Relaxed structures: Ta

In pure Ta, one Ta atom in 32 was replaced by Na, Mg or Hf. All runs used one cell of 32 atoms, in which the atoms and the lattice relaxed.

Na substituting for Ta in Ta (Im-3m), 1 in 32, relaxed in r2SCAN (VASP):
{"group": "Fm-3m", "cell": {"a": 13.25}, "sites": [["Na", "4a", 0, 0, 0], ["Ta", "4b", 0, 0, 0.5], ["Ta", "8c", 0.25, 0.25, 0.25], ["Ta", "24d", 0, 0.25, 0.25], ["Ta", "24e", 0, 0, 0.2543], ["Ta", "32f", 0.1261, 0.1261, 0.3739], ["Ta", "32f", 0.1263, 0.1263, 0.1263]]}

Na substituting for Ta in Ta (Im-3m), 1 in 32, relaxed in PBEsol (VASP):
{"group": "Fm-3m", "cell": {"a": 13.145}, "sites": [["Na", "4a", 0, 0, 0], ["Ta", "4b", 0, 0, 0.5], ["Ta", "8c", 0.25, 0.25, 0.25], ["Ta", "24d", 0, 0.25, 0.25], ["Ta", "24e", 0, 0, 0.2536], ["Ta", "32f", 0.1259, 0.1259, 0.3741], ["Ta", "32f", 0.1268, 0.1268, 0.1268]]}

Na substituting for Ta in Ta (Im-3m), 1 in 32, relaxed in BEEF-vdW (VASP):
{"group": "Fm-3m", "cell": {"a": 13.315}, "sites": [["Na", "4a", 0, 0, 0], ["Ta", "4b", 0, 0, 0.5], ["Ta", "8c", 0.25, 0.25, 0.25], ["Ta", "24d", 0, 0.25, 0.25], ["Ta", "24e", 0, 0, 0.2537], ["Ta", "32f", 0.1259, 0.1259, 0.3741], ["Ta", "32f", 0.1267, 0.1267, 0.1267]]}

Mg substituting for Ta in Ta (Im-3m), 1 in 32, relaxed in r2SCAN (VASP):
{"group": "Fm-3m", "cell": {"a": 13.241}, "sites": [["Mg", "4a", 0, 0, 0], ["Ta", "4b", 0, 0, 0.5], ["Ta", "8c", 0.25, 0.25, 0.25], ["Ta", "24d", 0, 0.25, 0.25], ["Ta", "24e", 0, 0, 0.2518], ["Ta", "32f", 0.1257, 0.1257, 0.3743], ["Ta", "32f", 0.1265, 0.1265, 0.1265]]}

Mg substituting for Ta in Ta (Im-3m), 1 in 32, relaxed in PBEsol (VASP):
{"group": "Fm-3m", "cell": {"a": 13.135}, "sites": [["Mg", "4a", 0, 0, 0], ["Ta", "4b", 0, 0, 0.5], ["Ta", "8c", 0.25, 0.25, 0.25], ["Ta", "24d", 0, 0.25, 0.25], ["Ta", "24e", 0, 0, 0.2511], ["Ta", "32f", 0.1256, 0.1256, 0.3744], ["Ta", "32f", 0.1267, 0.1267, 0.1267]]}

Mg substituting for Ta in Ta (Im-3m), 1 in 32, relaxed in BEEF-vdW (VASP):
{"group": "Fm-3m", "cell": {"a": 13.302}, "sites": [["Mg", "4a", 0, 0, 0], ["Ta", "4b", 0, 0, 0.5], ["Ta", "8c", 0.25, 0.25, 0.25], ["Ta", "24d", 0, 0.25, 0.25], ["Ta", "24e", 0, 0, 0.2514], ["Ta", "32f", 0.1256, 0.1256, 0.3744], ["Ta", "32f", 0.1265, 0.1265, 0.1265]]}

Hf substituting for Ta in Ta (Im-3m), 1 in 32, relaxed in r2SCAN (VASP):
{"group": "Fm-3m", "cell": {"a": 13.261}, "sites": [["Hf", "4a", 0, 0, 0], ["Ta", "4b", 0, 0, 0.5], ["Ta", "8c", 0.25, 0.25, 0.25], ["Ta", "24d", 0, 0.25, 0.25], ["Ta", "24e", 0, 0, 0.2491], ["Ta", "32f", 0.1247, 0.1247, 0.3753], ["Ta", "32f", 0.1271, 0.1271, 0.1271]]}

Hf substituting for Ta in Ta (Im-3m), 1 in 32, relaxed in PBEsol (VASP):
{"group": "Fm-3m", "cell": {"a": 13.15}, "sites": [["Hf", "4a", 0, 0, 0], ["Ta", "4b", 0, 0, 0.5], ["Ta", "8c", 0.25, 0.25, 0.25], ["Ta", "24d", 0, 0.25, 0.25], ["Ta", "24e", 0, 0, 0.2493], ["Ta", "32f", 0.1247, 0.1247, 0.3753], ["Ta", "32f", 0.1269, 0.1269, 0.1269]]}

Hf substituting for Ta in Ta (Im-3m), 1 in 32, relaxed in BEEF-vdW (VASP):
{"group": "Fm-3m", "cell": {"a": 13.321}, "sites": [["Hf", "4a", 0, 0, 0], ["Ta", "4b", 0, 0, 0.5], ["Ta", "8c", 0.25, 0.25, 0.25], ["Ta", "24d", 0, 0.25, 0.25], ["Ta", "24e", 0, 0, 0.2494], ["Ta", "32f", 0.1248, 0.1248, 0.3752], ["Ta", "32f", 0.1269, 0.1269, 0.1269]]}
